Crystal record: Sn2HfZrS6 (Pmc21)

Sn2HfZrS6 was built from SnZrS3 (Pnma) by replacing 50% of the Zr by Hf in an ordered pattern.

Structure relaxed by r2SCAN in the program VASP. Also run on that structure: the hybrid HSE06 (VASP). Relaxed separately: PBEsol (GPAW).

Computing times, on virtual CPUs of a shared Intel Xeon server
Method | k-points | One run
r2SCAN (VASP) | 3×6×2 | not given
r2SCAN (GPAW) | 3×6×2 | 18 min on 8 CPUs
PBEsol (GPAW) | 3×6×2 | 3.9 min on 8 CPUs
GLLB-SC (GPAW) | 3×6×2 | 4.4 min on 4 CPUs
TASK (GPAW) | 3×6×2 | 17 min on 8 CPUs
CAM-B3LYP (VASP) | 1×3×1 | not given
HSE06 (VASP) | 1×3×1 | not given
One run is the wall time to compute the 20-atom cell from scratch, at fixed geometry with those k-points, plus any analysis of its bands, orbitals and charges, which differs between methods.

The formation energy's elemental references include the S8 molecule.

Property | r2SCAN | HSE06 | PBEsol
Band gap (eV) | 1.27 | 1.71 | 0.74
Formation energy (eV/atom) | −1.304 | n/a | −1.171
Volume per atom (Å³) | 24.74 | n/a | 22.93
Harmonic-mean electron mass (m_e) | 0.784 | n/a | 0.663

In r2SCAN the gap is direct; the valence edge is mainly S p; the conduction edge is mainly Zr d. CAM-B3LYP typically makes a semiconductor's gap 2.5 eV too wide. The hybrid CAM-B3LYP in the program VASP disagrees on the band gap, giving 4.57 eV.

At 0 K, the machine-learned potential PET-OMAD-S finds no imaginary vibration in a supercell of 80 atoms.

The crystal is orthorhombic (Pmc21). Its primitive cell in POSCAR format:
Sn2HfZrS6
1.0
9.4207 0 0
0 3.7214 0
0 0 14.1166
S Hf Zr Sn
12 2 2 4
Direct
0.516 0.25 0.3959
0.4877 0.75 0.6064
0.9877 0.75 0.8936
0.016 0.25 0.1041
0.6741 0.25 0.9957
0.321 0.75 0.0038
0.821 0.75 0.4962
0.1741 0.25 0.5043
0.7662 0.25 0.7133
0.2346 0.75 0.2855
0.7346 0.75 0.2145
0.2662 0.25 0.7867
0.6571 0.25 0.5505
0.1571 0.25 0.9495
0.3422 0.75 0.451
0.8422 0.75 0.049
0.554 0.25 0.1696
0.447 0.75 0.8316
0.947 0.75 0.6684
0.054 0.25 0.3304